Relaxed structures: Zr2TiSnTe8

In Zr2TiSnTe8, one Te atom in 16 (next to 1 Sn, 1 Ti and 1 Zr) was replaced by As, Se or I. All runs used one cell of 24 atoms, in which the atoms and the lattice relaxed.

Zr2TiSnTe8 (P2/m), relaxed in r2SCAN+D3(BJ):
{"group": "P2/m", "cell": {"a": 6.564, "b": 8.068, "c": 6.934, "beta": 90.78}, "sites": [["Sn", "1a", 0, 0, 0], ["Te", "2m", 0.2721, 0, 0.6488], ["Te", "2n", 0.2619, 0.5, 0.6804], ["Te", "4o", 0.2582, 0.2681, 0.1643], ["Ti", "1b", 0, 0.5, 0], ["Zr", "2k", 0, 0.2527, 0.5]]}

Zr2TiSnTe8 (P2/m), relaxed in rVV10:
{"group": "P2/m", "cell": {"a": 6.569, "b": 8.215, "c": 7.042, "beta": 91.12}, "sites": [["Sn", "1a", 0, 0, 0], ["Te", "2m", 0.2779, 0, 0.6435], ["Te", "2n", 0.2633, 0.5, 0.6815], ["Te", "4o", 0.2628, 0.2731, 0.1684], ["Ti", "1b", 0, 0.5, 0], ["Zr", "2k", 0, 0.2511, 0.5]]}

Zr2TiSnTe8 (P2/m), relaxed in HSE06+D3(BJ):
{"group": "P2/m", "cell": {"a": 6.278, "b": 7.905, "c": 6.755, "beta": 90.93}, "sites": [["Sn", "1a", 0, 0, 0], ["Te", "2m", 0.2864, 0, 0.6491], ["Te", "2n", 0.2753, 0.5, 0.6809], ["Te", "4o", 0.2706, 0.2683, 0.1638], ["Ti", "1b", 0, 0.5, 0], ["Zr", "2k", 0, 0.2532, 0.5]]}

As substituting for Te (next to 1 Sn, 1 Ti and 1 Zr) in Zr2TiSnTe8 (P2/m), 1 in 16, relaxed in r2SCAN+D3(BJ):
24
Lattice="-6.866 -0.0077 6.4877 6.9385 -0.0073 6.5921 0.0365 7.973 6.5299" pbc="T T T"
Te 1.196 2.125 4.805
Sn -6.817 -0.004 6.468
Zr -3.299 1.993 6.546
Sn -0.084 0.197 6.644
Zr 3.49 1.984 6.572
Ti -0.033 3.872 6.564
As -1.137 2.223 8.11
Te -4.631 3.962 8.219
Te -1.082 5.822 8.205
Te 5.823 2.124 8.287
Te 2.222 3.944 8.282
Te -2.376 7.93 11.238
Te -2.124 3.935 11.319
Te -5.705 5.779 11.343
Te 4.586 7.96 11.304
Te 1.245 2.144 11.384
Te 4.745 3.979 11.352
Te 1.14 5.92 11.463
Zr -3.371 5.911 13.05
Ti 0.087 3.972 13.074
Zr 3.521 5.95 13.089
Te -1.054 5.84 14.762
Te -4.376 7.95 14.829
Te 2.476 7.958 14.884

As substituting for Te (next to 1 Sn, 1 Ti and 1 Zr) in Zr2TiSnTe8 (P2/m), 1 in 16, relaxed in rVV10:
24
Lattice="-6.9431 -0.0072 6.4854 7.0649 -0.0208 6.641 0.053 8.1169 6.5455" pbc="T T T"
Te 1.251 2.187 4.805
Zr -3.338 2.023 6.541
Zr 3.565 1.995 6.609
Ti -0.014 3.948 6.572
Sn -0.073 0.213 6.681
As -1.174 2.33 8.17
Te -4.679 4.036 8.23
Te 2.272 4.012 8.319
Te -1.108 5.866 8.256
Te 5.911 2.192 8.358
Te -2.406 8.07 11.23
Te -2.108 3.991 11.336
Te -5.721 5.836 11.33
Te 4.658 8.093 11.322
Te 1.322 2.201 11.402
Te 4.861 4.045 11.394
Te 1.222 5.971 11.467
Sn -6.833 8.104 13.031
Ti 0.137 4.04 13.11
Zr -3.373 6.021 13.076
Zr 3.609 6.065 13.139
Te -1.045 5.886 14.83
Te -4.338 8.093 14.893
Te 2.602 8.09 14.976

As substituting for Te (next to 1 Sn, 1 Ti and 1 Zr) in Zr2TiSnTe8 (P2/m), 1 in 16, relaxed in HSE06+D3(BJ):
24
Lattice="-6.6773 -0.001 6.222 6.7503 -0.0118 6.3248 0.0302 7.7869 6.265" pbc="T T T"
Te 1.154 2.055 4.526
Zr -3.21 1.943 6.273
Zr 3.394 1.935 6.297
Ti -0.015 3.755 6.293
Sn -0.1 0.245 6.447
As -1.138 2.226 7.934
Te -1.037 5.693 7.926
Te 5.663 2.077 8.027
Te 2.163 3.841 8.028
Te -4.505 3.867 7.954
Te -2.291 7.74 10.699
Te 4.461 7.772 10.739
Te 1.21 2.092 10.823
Te -2.065 3.833 10.763
Te 4.624 3.865 10.807
Te -5.571 5.652 10.814
Te 1.075 5.826 10.948
Sn 0.113 0.006 12.518
Ti 0.095 3.867 12.526
Zr -3.281 5.769 12.508
Zr 3.43 5.799 12.537
Te -1.012 5.703 14.225
Te -4.264 7.755 14.302
Te 2.409 7.754 14.364

Se substituting for Te (next to 1 Sn, 1 Ti and 1 Zr) in Zr2TiSnTe8 (P2/m), 1 in 16, relaxed in r2SCAN+D3(BJ):
24
Lattice="-6.8733 0.0101 6.4958 6.9385 -0.0129 6.5921 0.0192 8.0362 6.542" pbc="T T T"
Te 4.527 0.003 4.793
Te 1.164 2.178 4.835
Sn -6.841 0.011 6.494
Sn 0.025 0.011 6.498
Zr -3.345 2.045 6.584
Zr 3.481 2.032 6.573
Ti -0.051 3.929 6.599
Se -1.099 2.138 8.006
Te -4.656 4.032 8.241
Te -1.099 5.893 8.235
Te -4.428 0.01 8.329
Te 2.434 0 8.346
Te 5.821 2.133 8.277
Te 2.214 3.993 8.291
Te -2.414 8.038 11.282
Te 1.21 2.149 11.435
Te -2.157 4.033 11.355
Te 4.729 4.017 11.391
Te -5.749 5.86 11.391
Te 1.196 5.863 11.385
Ti 0.059 4.045 13.1
Zr -3.407 6.003 13.085
Zr 3.512 6.012 13.118
Te -1.06 5.91 14.783

Se substituting for Te (next to 1 Sn, 1 Ti and 1 Zr) in Zr2TiSnTe8 (P2/m), 1 in 16, relaxed in rVV10:
24
Lattice="-6.9587 0.0033 6.4705 7.0788 -0.0155 6.6237 0.0491 8.1801 6.5394" pbc="T T T"
Te 4.593 -0.002 4.772
Te 1.234 2.257 4.807
Sn -6.918 0.003 6.466
Sn 0.058 -0.001 6.525
Zr -3.369 2.067 6.577
Zr 3.559 2.052 6.577
Ti -0.048 3.966 6.606
Se -1.133 2.226 8.064
Te -4.709 4.112 8.225
Te -1.1 5.967 8.248
Te 5.933 2.207 8.309
Te 2.273 4.053 8.301
Te -4.433 0.005 8.35
Te 2.563 -0.002 8.405
Te -2.433 8.178 11.24
Te -2.134 4.103 11.326
Te 1.302 2.218 11.421
Te 4.862 4.073 11.398
Te -5.769 5.918 11.356
Te 1.302 5.93 11.354
Ti 0.107 4.138 13.089
Zr -3.397 6.117 13.069
Zr 3.627 6.13 13.132
Te -1.055 5.946 14.831

Se substituting for Te (next to 1 Sn, 1 Ti and 1 Zr) in Zr2TiSnTe8 (P2/m), 1 in 16, relaxed in HSE06+D3(BJ):
24
Lattice="-6.6937 0.0103 6.2099 6.769 -0.0167 6.3145 0.022 7.875 6.2581" pbc="T T T"
Te -2.357 0.004 4.446
Te 4.418 0 4.497
Te 1.13 2.126 4.553
Sn 0.025 0.02 6.25
Zr -3.264 2.008 6.29
Zr 3.401 1.991 6.286
Ti -0.035 3.847 6.308
Se -1.069 2.112 7.76
Te -4.308 0.006 8.045
Te 5.685 2.091 7.998
Te 2.165 3.908 8.013
Te -4.536 3.955 7.958
Te -1.057 5.77 7.952
Te 2.388 -0.004 8.082
Te -2.092 3.947 10.771
Te 4.621 3.927 10.82
Te -5.599 5.742 10.822
Te 1.164 5.754 10.826
Te 1.173 2.099 10.862
Ti 0.07 3.964 12.527
Zr -3.303 5.874 12.509
Zr 3.437 5.884 12.548
Sn -6.645 7.884 12.469
Te -1.021 5.777 14.227

I substituting for Te (next to 1 Sn, 1 Ti and 1 Zr) in Zr2TiSnTe8 (P2/m), 1 in 16, relaxed in r2SCAN+D3(BJ):
24
Lattice="-6.9366 0.0247 6.582 6.9838 0.0176 6.6588 0.0192 8.123 6.6477" pbc="T T T"
Sn -0.032 0.001 0.045
Te -2.435 0.053 4.844
Te 4.522 0.022 4.881
Te 1.137 2.207 4.97
Zr -3.566 2.077 6.592
Zr 3.51 2.087 6.639
Ti 0.108 4.155 6.617
I -1.133 2.165 8.311
Te -4.722 4.079 8.335
Te -4.492 0.029 8.404
Te 5.833 2.197 8.365
Te 2.266 4.089 8.368
Te -1.117 5.958 8.352
Te -2.203 4.137 11.536
Te 1.24 5.869 11.494
Te -5.775 6.016 11.541
Te 1.141 2.196 11.567
Te 4.79 4.073 11.611
Sn 0.155 7.965 13.109
Ti 0.005 4.111 13.268
Zr -3.428 6.135 13.259
Zr 3.543 6.078 13.3
Te -1.063 5.994 14.953
Te 2.471 8.147 15.036

I substituting for Te (next to 1 Sn, 1 Ti and 1 Zr) in Zr2TiSnTe8 (P2/m), 1 in 16, relaxed in rVV10:
24
Lattice="-7.032 0.0211 6.5083 7.1129 0.0276 6.619 0.044 8.2965 6.5941" pbc="T T T"
Sn -0.028 0.005 0.057
Te -2.503 0.051 4.74
Te 4.57 0.025 4.81
Te 1.2 2.294 4.883
Zr -3.605 2.11 6.527
Zr 3.572 2.121 6.587
Ti 0.146 4.253 6.565
I -1.144 2.235 8.265
Te -4.783 4.16 8.272
Te 2.329 4.182 8.324
Te -1.132 6.039 8.322
Te 5.91 2.303 8.351
Te 1.221 2.29 11.429
Te -2.204 4.221 11.411
Te 1.314 5.977 11.376
Te -5.809 6.107 11.385
Te 4.908 4.168 11.508
Sn 0.194 8.147 13.011
Ti 0.032 4.196 13.148
Zr -3.445 6.281 13.127
Zr 3.642 6.226 13.2
Te -1.073 6.079 14.865
Te -4.457 8.324 14.96
Te 2.601 8.325 14.972

I substituting for Te (next to 1 Sn, 1 Ti and 1 Zr) in Zr2TiSnTe8 (P2/m), 1 in 16, relaxed in HSE06+D3(BJ):
24
Lattice="-6.7618 0.0205 6.2702 6.8269 0.0185 6.3635 0.0312 7.9562 6.3414" pbc="T T T"
Te -2.379 0.054 4.524
Te 4.437 0.021 4.576
Te 1.122 2.168 4.657
Zr -3.477 2.04 6.285
Zr 3.431 2.047 6.334
Ti 0.1 4.047 6.31
Sn 0.016 7.949 6.39
I -1.091 2.119 7.977
Te -4.594 4.004 8.037
Te -1.068 5.836 8.046
Te -4.371 0.03 8.114
Te 2.417 0.03 8.11
Te 5.723 2.151 8.055
Te 2.22 3.995 8.065
Te -2.125 4.061 10.919
Te 1.237 5.74 10.885
Te -5.625 5.887 10.924
Te 1.114 2.145 10.964
Te 4.695 3.989 10.991
Sn 0.17 7.792 12.522
Zr -3.328 6.007 12.643
Ti 0.024 4.049 12.658
Zr 3.475 5.957 12.691
Te -1.032 5.847 14.365
